Relaxed structures: Au8CuIn2

One point defect at a time was put into Au8CuIn2: Au-on-In antisite; In-on-Au antisite (12-fold site); Cu interstitial. The perfect cell has 33 atoms. Its lattice was held, and the atoms relaxed.

A neutral Au-on-In antisite in Au8CuIn2 (Immm), 33-atom cell, relaxed in r2SCAN:
{"group": "Imm2", "cell": {"a": 8.492, "b": 11.747, "c": 12.19}, "sites": [["Au", "2a", 0, 0, 0.3677], ["Au", "2b", 0, 0.5, 0.1793], ["Au", "2b", 0, 0.5, 0.8195], ["Au", "4c", 0.2123, 0.5, 0.9988], ["Au", "4c", 0.2392, 0, 0.1664], ["Au", "4c", 0.2479, 0, 0.8374], ["Au", "4d", 0, 0.1695, 0.8294], ["Au", "4d", 0, 0.1748, 0.1722], ["Au", "8e", 0.232, 0.166, 0.0011], ["Au", "8e", 0.2392, 0.1645, 0.6627], ["Au", "8e", 0.2442, 0.1659, 0.3382], ["Cu", "2a", 0, 0, 0.0006], ["Cu", "4d", 0, 0.3293, 0.9999], ["In", "2a", 0, 0, 0.6134], ["In", "4d", 0, 0.3328, 0.3617], ["In", "4d", 0, 0.3365, 0.64]]}

A neutral Au-on-In antisite in Au8CuIn2 (Immm), 33-atom cell, relaxed in PBEsol:
{"group": "Imm2", "cell": {"a": 8.49, "b": 11.603, "c": 12.027}, "sites": [["Au", "2a", 0, 0, 0.1751], ["Au", "2a", 0, 0, 0.8255], ["Au", "2b", 0, 0.5, 0.3626], ["Au", "4c", 0.2227, 0, 0.9995], ["Au", "4c", 0.2435, 0.5, 0.1672], ["Au", "4c", 0.2465, 0.5, 0.8352], ["Au", "4d", 0, 0.3304, 0.8275], ["Au", "4d", 0, 0.3306, 0.1719], ["Au", "8e", 0.2316, 0.3349, 0.0004], ["Au", "8e", 0.2465, 0.3335, 0.6635], ["Au", "8e", 0.2466, 0.334, 0.3379], ["Cu", "2b", 0, 0.5, 0.9991], ["Cu", "4d", 0, 0.169, 0.0008], ["In", "2b", 0, 0.5, 0.6242], ["In", "4d", 0, 0.1642, 0.6403], ["In", "4d", 0, 0.1673, 0.3607]]}

A neutral In-on-Au antisite (12-fold site) in Au8CuIn2 (Immm), 33-atom cell, relaxed in r2SCAN:
{"group": "Imm2", "cell": {"a": 8.492, "b": 11.747, "c": 12.19}, "sites": [["Au", "2b", 0, 0.5, 0.8244], ["Au", "4c", 0.2184, 0.5, 0.337], ["Au", "4c", 0.2309, 0.5, 0.9948], ["Au", "4c", 0.247, 0, 0.166], ["Au", "4d", 0, 0.1458, 0.8263], ["Au", "4d", 0, 0.175, 0.1781], ["Au", "8e", 0.2227, 0.1634, 0.0014], ["Au", "8e", 0.2427, 0.1658, 0.661], ["Au", "8e", 0.244, 0.3289, 0.8364], ["Cu", "2a", 0, 0, 0.0104], ["Cu", "4d", 0, 0.3291, 0.9921], ["In", "2a", 0, 0, 0.3538], ["In", "2a", 0, 0, 0.6302], ["In", "2b", 0, 0.5, 0.1606], ["In", "4d", 0, 0.3211, 0.3765], ["In", "4d", 0, 0.3352, 0.6419]]}

A neutral In-on-Au antisite (12-fold site) in Au8CuIn2 (Immm), 33-atom cell, relaxed in PBEsol:
{"group": "Imm2", "cell": {"a": 8.49, "b": 11.603, "c": 12.027}, "sites": [["Au", "2b", 0, 0.5, 0.8248], ["Au", "4c", 0.2245, 0.5, 0.3366], ["Au", "4c", 0.2309, 0.5, 0.9946], ["Au", "4c", 0.245, 0, 0.1673], ["Au", "4d", 0, 0.1477, 0.8263], ["Au", "4d", 0, 0.175, 0.1774], ["Au", "8e", 0.2238, 0.1635, 0.0017], ["Au", "8e", 0.2432, 0.3286, 0.8358], ["Au", "8e", 0.2445, 0.1655, 0.6614], ["Cu", "2a", 0, 0, 0.0098], ["Cu", "4d", 0, 0.3288, 0.9921], ["In", "2a", 0, 0, 0.3542], ["In", "2a", 0, 0, 0.6302], ["In", "2b", 0, 0.5, 0.1615], ["In", "4d", 0, 0.3227, 0.3754], ["In", "4d", 0, 0.335, 0.642]]}

A neutral Cu interstitial in Au8CuIn2 (Immm), 33-atom cell, relaxed in r2SCAN:
{"group": "Immm", "cell": {"a": 8.492, "b": 11.747, "c": 12.19}, "sites": [["Au", "4e", 0.2409, 0.5, 0.5], ["Au", "4j", 0, 0.5, 0.3379], ["Au", "8l", 0, 0.1572, 0.3315], ["Au", "8m", 0.2338, 0.5, 0.1612], ["Au", "8n", 0.2369, 0.1675, 0.5], ["Au", "16o", 0.2473, 0.334, 0.3365], ["Cu", "2c", 0, 0, 0.5], ["Cu", "2d", 0, 0.5, 0], ["Cu", "4h", 0, 0.3279, 0.5], ["In", "4i", 0, 0, 0.1442], ["In", "8l", 0, 0.3216, 0.1505]]}

A neutral Cu interstitial in Au8CuIn2 (Immm), 33-atom cell, relaxed in PBEsol:
{"group": "Immm", "cell": {"a": 8.49, "b": 11.603, "c": 12.027}, "sites": [["Au", "4e", 0.2363, 0.5, 0.5], ["Au", "4j", 0, 0.5, 0.3349], ["Au", "8l", 0, 0.1574, 0.3305], ["Au", "8m", 0.2361, 0.5, 0.1613], ["Au", "8n", 0.2347, 0.1679, 0.5], ["Au", "16o", 0.2464, 0.3341, 0.3357], ["Cu", "2c", 0, 0, 0.5], ["Cu", "2d", 0, 0.5, 0], ["Cu", "4h", 0, 0.3286, 0.5], ["In", "4i", 0, 0, 0.1417], ["In", "8l", 0, 0.3213, 0.1492]]}
